Relaxed structures: WMo2ReS8

Biaxial strain was applied to WMo2ReS8 in the (0001) plane. Positive strain is tensile. The atoms and the rest of the lattice relaxed, so that the only stress is the imposed one.

WMo2ReS8 (P3m1), +1.2% biaxial strain in the (0001) plane, spin-polarized, relaxed in PBE+D3(BJ) (GPAW):
{"group": "P3m1", "cell": {"a": 3.186, "c": 23.888}, "sites": [["Mo", "1a", 0, 0, 0.3732], ["Mo", "1b", "1/3", "2/3", 0.6245], ["Re", "1b", "1/3", "2/3", 0.1256], ["S", "1a", 0, 0, 0.0619], ["S", "1a", 0, 0, 0.1896], ["S", "1a", 0, 0, 0.5595], ["S", "1a", 0, 0, 0.6895], ["S", "1b", "1/3", "2/3", 0.308], ["S", "1b", "1/3", "2/3", 0.4382], ["S", "1b", "1/3", "2/3", 0.8111], ["S", "1b", "1/3", "2/3", 0.9421], ["W", "1a", 0, 0, 0.8766]]}

WMo2ReS8 (P3m1), +2.4% biaxial strain in the (0001) plane, spin-polarized, relaxed in PBE+D3(BJ) (GPAW):
{"group": "P3m1", "cell": {"a": 3.224, "c": 23.778}, "sites": [["Mo", "1a", 0, 0, 0.3731], ["Mo", "1b", "1/3", "2/3", 0.6246], ["Re", "1b", "1/3", "2/3", 0.1256], ["S", "1a", 0, 0, 0.0627], ["S", "1a", 0, 0, 0.1886], ["S", "1a", 0, 0, 0.5598], ["S", "1a", 0, 0, 0.6893], ["S", "1b", "1/3", "2/3", 0.3083], ["S", "1b", "1/3", "2/3", 0.4379], ["S", "1b", "1/3", "2/3", 0.8115], ["S", "1b", "1/3", "2/3", 0.942], ["W", "1a", 0, 0, 0.8768]]}

WMo2ReS8 (P3m1), +3.6% biaxial strain in the (0001) plane, spin-polarized, relaxed in PBE+D3(BJ) (GPAW):
{"group": "P3m1", "cell": {"a": 3.262, "c": 23.689}, "sites": [["Mo", "1a", 0, 0, 0.3731], ["Mo", "1b", "1/3", "2/3", 0.6246], ["Re", "1b", "1/3", "2/3", 0.1255], ["S", "1a", 0, 0, 0.0635], ["S", "1a", 0, 0, 0.1877], ["S", "1a", 0, 0, 0.56], ["S", "1a", 0, 0, 0.689], ["S", "1b", "1/3", "2/3", 0.3087], ["S", "1b", "1/3", "2/3", 0.4376], ["S", "1b", "1/3", "2/3", 0.8118], ["S", "1b", "1/3", "2/3", 0.9417], ["W", "1a", 0, 0, 0.8768]]}

WMo2ReS8 (P3m1), +3.6% biaxial strain in the (0001) plane, other dimensions held, spin-polarized, relaxed in PBE+D3(BJ) (GPAW):
{"group": "P3m1", "cell": {"a": 3.262, "c": 24.016}, "sites": [["Mo", "1a", 0, 0, 0.3729], ["Mo", "1b", "1/3", "2/3", 0.6245], ["Re", "1b", "1/3", "2/3", 0.1256], ["S", "1a", 0, 0, 0.0644], ["S", "1a", 0, 0, 0.1869], ["S", "1a", 0, 0, 0.5608], ["S", "1a", 0, 0, 0.6882], ["S", "1b", "1/3", "2/3", 0.3093], ["S", "1b", "1/3", "2/3", 0.4367], ["S", "1b", "1/3", "2/3", 0.8128], ["S", "1b", "1/3", "2/3", 0.941], ["W", "1a", 0, 0, 0.8769]]}
